Computed properties of Sr3Sc2O3S3 (Imm2)

This crystal was modelled from Sr3Al2O3S3 (Imm2; itself made from Sr3Fe2O6 by substitution) by replacing Al by Sc.

Method
PBEsol: plane-wave DFT (VASP), gave the structure
MACE-MPA-0: machine-learned potential, relaxed for itself

Computing times, on virtual CPUs of a shared server
Method | k-points | One run
PBEsol (VASP) | 7×7×7 | 4.4 min on 4 CPUs
MACE-MPA-0 | n/a | under 1 s on 1 CPU
One run is the wall time to compute the 11-atom cell from scratch, at fixed geometry with those k-points, plus any analysis of its bands, orbitals and charges, which differs between methods.

A machine-learned potential finds that this structure, once disturbed, distorts and gains at least 120 meV per atom. The formation energy's elemental references include the S8 molecule. In PBEsol, the conduction edge lies off the points of symmetry and was only roughly located, which at times puts the electron mass 10% or more off.

Structure
The crystal is orthorhombic (Imm2). Its primitive cell in POSCAR format:
Sr3Sc2O3S3
1.0
0 -4.0314 0
-4.727 0 0
2.3635 -2.0157 -11.7582
O Sc S Sr
3 2 3 3
Direct
0.8011 0.1989 0.3977
0.8815 0.6185 0.237
0.5699 0.9301 0.8602
0.8817 0.1183 0.2367
0.0962 0.9038 0.8076
0.2023 0.7977 0.5954
0.438 0.062 0.1241
0.0952 0.4048 0.8097
0.6996 0.3004 0.6007
0.3247 0.6753 0.3507
0.5099 0.4901 0.9802

Properties
Property | PBEsol | MACE-MPA-0
Band gap (eV) | 2.26 | n/a
Formation energy (eV/atom) | −2.424 | −2.449
Volume per atom (Å³) | 20.37 | 20.99
Harmonic-mean electron mass (m_e) | 1.712 | n/a
Harmonic-mean hole mass (m_e) | 0.55 | n/a

In PBEsol the gap is indirect; the valence edge is mainly O p and S p; the conduction edge is mainly Sc d.

Stability
At 0 K, MACE-MPA-0 finds it unstable, with imaginary vibration at the zone centre (down to 255i cm⁻¹).